Relaxed structures: Sc5GaN6

One point defect at a time was put into Sc5GaN6: N vacancy (site 2 of 2); Sc vacancy (site 1 of 3); Sc vacancy (site 3 of 3). The perfect cell has 36 atoms. Its lattice was held, and the atoms relaxed.

Sc5GaN6 (C2/m), relaxed in r2SCAN (VASP):
{"group": "C2/m", "cell": {"a": 5.479, "b": 9.483, "c": 5.476, "beta": 109.52}, "sites": [["Ga", "2a", 0, 0, 0], ["N", "4i", 0.2483, 0, 0.7502], ["N", "8j", 0.2482, 0.1656, 0.2481], ["Sc", "2d", 0, 0.5, 0.5], ["Sc", "4g", 0, 0.3331, 0], ["Sc", "4h", 0, 0.1658, 0.5]]}

Sc5GaN6 (C2/m), relaxed in PBEsol (VASP):
{"group": "C2/m", "cell": {"a": 5.441, "b": 9.418, "c": 5.439, "beta": 109.53}, "sites": [["Ga", "2a", 0, 0, 0], ["N", "4i", 0.2494, 0, 0.7493], ["N", "8j", 0.249, 0.1662, 0.2485], ["Sc", "2d", 0, 0.5, 0.5], ["Sc", "4g", 0, 0.3331, 0], ["Sc", "4h", 0, 0.1662, 0.5]]}

A neutral N vacancy (site 2 of 2) in Sc5GaN6 (C2/m), 36-atom cell, relaxed in r2SCAN (VASP):
35
Lattice="0.9113 -4.7415 5.1613 0.9113 4.7415 5.1613 -7.3069 0 5.1642" pbc="T T T"
Ga 0.004 0 0.028
N -1.799 0 1.31
N -0.001 -3.151 3.887
N -0.001 3.151 3.887
Ga -1.81 0 5.117
N -3.624 0 6.431
N -6.412 -1.554 6.456
N -0.904 -1.603 6.476
N -6.412 1.554 6.456
N -0.904 1.603 6.476
Sc -0.051 -3.126 7.728
Sc -2.728 -1.577 7.735
Sc -5.372 0 7.672
Sc 0.005 0 7.75
Sc -2.728 1.577 7.735
Sc -0.051 3.126 7.728
Sc -5.481 -3.16 7.76
Sc -5.481 3.16 7.76
N -1.835 -3.159 9.034
N -4.585 -1.553 9.043
N -1.84 0 9.038
N -4.585 1.553 9.043
N -1.835 3.159 9.034
Sc -3.639 -3.147 10.304
Sc -0.927 -1.571 10.319
Ga -3.683 0 10.332
Sc -0.927 1.571 10.319
Sc -3.639 3.147 10.304
Sc -6.376 -1.643 10.379
Sc -6.376 1.643 10.379
N -2.761 -1.566 11.599
N -5.492 0 11.588
N -2.761 1.566 11.599
Sc -1.851 0 12.894
N -3.684 0 14.203

A neutral N vacancy (site 2 of 2) in Sc5GaN6 (C2/m), 36-atom cell, relaxed in PBEsol (VASP):
35
Lattice="0.9045 -4.7091 5.126 0.9045 4.7091 5.126 -7.2576 0 5.1298" pbc="T T T"
Ga 0.002 0 0.023
N -1.793 0 1.305
N -0.004 -3.126 3.857
N -0.004 3.126 3.857
Ga -1.796 0 5.097
N -0.895 -1.592 6.425
N -6.366 -1.547 6.417
N -3.606 0 6.39
N -6.366 1.547 6.417
N -0.895 1.592 6.425
Sc -5.343 0 7.625
Sc -5.444 -3.136 7.708
Sc -0.057 -3.1 7.675
Sc -2.715 -1.566 7.682
Sc 0.006 0 7.696
Sc -2.715 1.566 7.682
Sc -5.444 3.136 7.708
Sc -0.057 3.1 7.675
N -1.818 -3.134 8.97
N -4.558 -1.546 8.979
N -1.823 0 8.972
N -4.558 1.546 8.979
N -1.818 3.134 8.97
Sc -3.614 -3.129 10.235
Sc -0.924 -1.558 10.246
Sc -0.924 1.558 10.246
Sc -3.614 3.129 10.235
Sc -6.331 -1.635 10.311
Ga -3.655 0 10.264
Sc -6.331 1.635 10.311
N -2.74 -1.561 11.523
N -5.46 0 11.513
N -2.74 1.561 11.523
Sc -1.838 0 12.804
N -3.652 0 14.103

A neutral Sc vacancy (site 1 of 3) in Sc5GaN6 (C2/m), 36-atom cell, spin-polarized, relaxed in r2SCAN (VASP):
35
Lattice="0.9113 -4.7415 5.1613 0.9113 4.7415 5.1613 -7.3069 0 5.1642" pbc="T T T"
N -1.849 -0.001 1.317
Sc -0.914 -1.559 2.581
Sc -0.914 1.566 2.581
Sc -3.677 0.036 2.67
N 0.021 -0.001 3.846
N 0.006 -3.164 3.873
N -2.741 -1.568 3.904
N -2.623 1.546 3.873
Sc -1.843 -3.156 5.185
Sc -4.568 -1.545 5.163
Ga -1.95 0.044 5.217
Sc -1.862 3.153 5.193
N -3.655 -3.153 6.486
N -0.917 -1.57 6.451
N -3.566 -0.085 6.512
N -0.923 1.578 6.451
Sc -5.458 0.036 7.657
Sc -0.003 -0.01 7.742
Sc -2.779 1.573 7.704
Sc -5.445 -3.169 7.784
Sc -2.757 -1.614 7.834
N 0.911 -1.57 9.034
N -4.603 -1.47 8.993
N -4.569 1.589 9.002
N -1.836 -0.003 9.059
Ga -6.273 -4.697 10.271
Sc -6.362 -1.588 10.294
Ga -3.656 -0.137 10.325
Sc -6.381 1.585 10.303
N -5.601 -3.195 11.615
N -5.476 -0.003 11.59
N -5.483 3.173 11.584
N -2.709 -1.47 11.657
Sc -4.555 -1.614 12.815
N -3.747 -0.085 14.137

A neutral Sc vacancy (site 1 of 3) in Sc5GaN6 (C2/m), 36-atom cell, spin-polarized, relaxed in PBEsol (VASP) (doubtful):
35
Lattice="0.9045 -4.7091 5.126 0.9045 4.7091 5.126 -7.2576 0 5.1298" pbc="T T T"
N -1.836 0.002 1.308
Sc -0.908 -1.551 2.564
Sc -0.908 1.558 2.564
Sc -3.655 0.035 2.653
N 0 -3.134 3.844
N 0.019 0.002 3.82
N -2.606 1.542 3.844
N -2.727 -1.566 3.873
Sc -1.832 -3.134 5.148
Sc -4.537 -1.535 5.129
Ga -1.933 0.045 5.181
Sc -1.85 3.134 5.159
N -3.63 -3.13 6.442
N -0.91 -1.563 6.408
N -0.912 1.575 6.41
N -3.546 -0.089 6.474
Sc -5.418 0.035 7.604
Sc -5.411 -3.144 7.732
Sc -0.004 -0.009 7.69
Sc -2.759 1.565 7.651
Sc -2.743 -1.605 7.785
N -4.582 -1.469 8.929
N -4.539 1.579 8.941
N 0.903 -1.563 8.971
N -1.814 -0.003 8.993
Ga -6.236 -4.664 10.202
Sc -6.319 -1.575 10.224
Sc -6.337 1.575 10.235
Ga -3.632 -0.134 10.255
N -5.563 -3.167 11.539
N -5.451 -0.003 11.516
N -5.443 3.143 11.51
N -2.683 -1.469 11.581
Sc -4.522 -1.605 12.724
N -3.719 -0.089 14.035

A neutral Sc vacancy (site 3 of 3) in Sc5GaN6 (C2/m), 36-atom cell, relaxed in r2SCAN (VASP):
35
Lattice="0.9113 -4.7415 5.1613 0.9113 4.7415 5.1613 -7.3069 0 5.1642" pbc="T T T"
Sc -0.917 1.563 2.567
N -0.013 -0.016 3.849
N -2.726 -1.573 3.896
N -5.44 -0.067 3.939
N -2.749 1.575 3.89
Ga -1.828 -0.049 5.162
N -6.496 -1.413 6.324
N -0.93 -1.573 6.428
N -0.907 1.575 6.434
N -3.643 -0.016 6.476
N -3.652 3.151 6.486
N -0.982 4.738 6.495
Sc -5.482 -0.039 7.744
Sc 0.06 0.006 7.714
Sc 0.028 3.158 7.715
Sc -2.773 -1.584 7.771
Sc -2.739 1.563 7.757
N 0.907 -1.591 9
N -1.763 -0.004 8.991
N 0.857 1.528 9.114
N -4.574 1.59 9.057
N -4.467 -1.413 9.165
Ga -6.281 -4.692 10.184
Sc -3.68 -3.15 10.297
Sc -6.373 -1.629 10.261
Sc -0.917 -1.573 10.324
Sc -0.917 1.553 10.324
Sc -6.372 1.592 10.353
Sc -3.679 3.112 10.389
Ga -3.771 0.049 10.466
N -5.523 -0.067 11.55
N -2.691 1.528 11.533
N -5.478 -3.152 11.593
Sc -4.57 -1.522 12.906
Sc -1.893 0.006 12.933

A neutral Sc vacancy (site 3 of 3) in Sc5GaN6 (C2/m), 36-atom cell, relaxed in PBEsol (VASP):
35
Lattice="0.9045 -4.7091 5.126 0.9045 4.7091 5.126 -7.2576 0 5.1298" pbc="T T T"
Sc -0.91 1.554 2.551
N -0.006 -0.015 3.818
N -2.712 -1.568 3.866
N -5.396 -0.063 3.906
N -2.733 1.568 3.862
Ga -1.816 -0.046 5.127
N -6.449 -1.409 6.284
N -0.92 -1.568 6.389
N -3.627 -0.015 6.437
N -0.9 1.568 6.393
N -3.623 3.123 6.444
N -0.975 4.705 6.449
Sc -2.755 -1.579 7.715
Sc -5.445 -0.04 7.692
Sc 0.054 0.003 7.663
Sc -2.722 1.554 7.704
Sc 0.027 3.13 7.665
N 0.895 -1.586 8.937
N -1.753 -0.004 8.932
N 0.845 1.529 9.045
N -4.548 1.587 8.993
N -4.441 -1.409 9.101
Ga -6.248 -4.658 10.122
Sc -3.656 -3.13 10.227
Sc -6.33 -1.616 10.194
Sc -0.912 -1.565 10.253
Sc -0.912 1.543 10.253
Sc -6.329 1.579 10.283
Sc -3.655 3.093 10.316
Ga -3.737 0.052 10.389
N -5.438 -3.122 11.518
N -5.494 -0.063 11.479
N -2.668 1.529 11.462
Sc -4.54 -1.515 12.818
Sc -1.878 0.003 12.844
